Relaxed structures: SbVC2

Sheets with different numbers of (0001) layers were taken from layered SbVC2, stacked as in the bulk. Indices refer to the conventional cell of the ordered crystal (R3m). Each sheet stands free in vacuum, and its atoms and in-plane lattice relaxed.

A sheet of SbVC2 (R3m), 1 layer, relaxed in PBE+D3(BJ) (VASP):
4
Lattice="3.2786 0 0 -1.6393 2.8394 0 0 0 16.4067" pbc="T T F"
Sb 0 0 6.489
C 1.639 0.946 7.575
V 1.639 0.946 9.535
C 0 1.893 9.906

A sheet of SbVC2 (R3m), 2 layers, relaxed in PBE+D3(BJ) (VASP):
8
Lattice="3.2763 0 0 -1.6382 2.8374 0 0 0 23.5701" pbc="T T F"
Sb 0 0 6.614
C 1.638 0.946 7.699
V 1.638 0.946 9.657
C 0 1.892 10.044
Sb 0 1.892 13.523
C 0 0 14.611
V 0 0 16.57
C 1.638 0.946 16.942

A sheet of SbVC2 (R3m), 3 layers, relaxed in PBE+D3(BJ) (VASP):
12
Lattice="3.2757 0 0 -1.6379 2.8369 0 0 0 30.7335" pbc="T T F"
Sb 0 0 6.732
C 1.638 0.946 7.817
V 1.638 0.946 9.774
C 0 1.891 10.161
Sb 0 1.891 13.667
C 0 0 14.752
V 0 0 16.708
C 1.638 0.946 17.093
Sb 1.638 0.946 20.553
C 0 1.891 21.641
V 0 1.891 23.6
C 0 0 23.974
